Relaxed structures: HfNiSi

In strained HfNiSi, one Si atom in 8 was replaced by Al, Ga or Ge. All runs used one cell of 24 atoms, in which the atoms and the lattice normal to the strained plane relaxed.

HfNiSi (I-4m2), under -0.75% of biaxial strain in the (001) plane (on the ordered crystal's own axes), relaxed in PBE (VASP):
{"group": "I-4m2", "cell": {"a": 4.059, "c": 5.816}, "sites": [["Hf", "2c", 0, 0.5, 0.25], ["Ni", "2a", 0, 0, 0], ["Si", "2d", 0, 0.5, 0.75]]}

Al substituting for Si in HfNiSi (I-4m2), under -0.75% of biaxial strain in the (001) plane (on the ordered crystal's own axes), 1 in 8, relaxed in PBE (VASP):
{"group": "I-4m2", "cell": {"a": 8.117, "c": 11.725}, "sites": [["Al", "2d", 0, 0.5, 0.75], ["Hf", "2a", 0, 0, 0], ["Hf", "2b", 0, 0, 0.5], ["Hf", "4f", 0, 0.5, 0.0017], ["Hf", "8h", 0.2483, 0.2517, 0.25], ["Ni", "8i", 0, 0.2472, 0.8765], ["Ni", "8i", 0, 0.2492, 0.3753], ["Si", "2c", 0, 0.5, 0.25], ["Si", "4e", 0, 0, 0.2505], ["Si", "8g", 0.2499, 0.2499, 0.5]]}

Ga substituting for Si in HfNiSi (I-4m2), under -0.75% of biaxial strain in the (001) plane (on the ordered crystal's own axes), 1 in 8, relaxed in PBE (VASP):
{"group": "I-4m2", "cell": {"a": 8.117, "c": 11.705}, "sites": [["Ga", "2d", 0, 0.5, 0.75], ["Hf", "2a", 0, 0, 0], ["Hf", "2b", 0, 0, 0.5], ["Hf", "4f", 0, 0.5, 0.0005], ["Hf", "8h", 0.2494, 0.2506, 0.25], ["Ni", "8i", 0, 0.2457, 0.8772], ["Ni", "8i", 0, 0.2495, 0.3752], ["Si", "2c", 0, 0.5, 0.25], ["Si", "4e", 0, 0, 0.2503], ["Si", "8g", 0.2499, 0.2499, 0.5]]}

Ge substituting for Si in HfNiSi (I-4m2), under -0.75% of biaxial strain in the (001) plane (on the ordered crystal's own axes), 1 in 8, relaxed in PBE (VASP):
{"group": "I-4m2", "cell": {"a": 8.117, "c": 11.665}, "sites": [["Ge", "2d", 0, 0.5, 0.75], ["Hf", "2a", 0, 0, 0], ["Hf", "2b", 0, 0, 0.5], ["Hf", "4f", 0, 0.5, 0.0006], ["Hf", "8h", 0.2494, 0.2506, 0.25], ["Ni", "8i", 0, 0.2473, 0.8764], ["Ni", "8i", 0, 0.25, 0.375], ["Si", "2c", 0, 0.5, 0.25], ["Si", "4e", 0, 0, 0.2498], ["Si", "8g", 0.2499, 0.2499, 0]]}
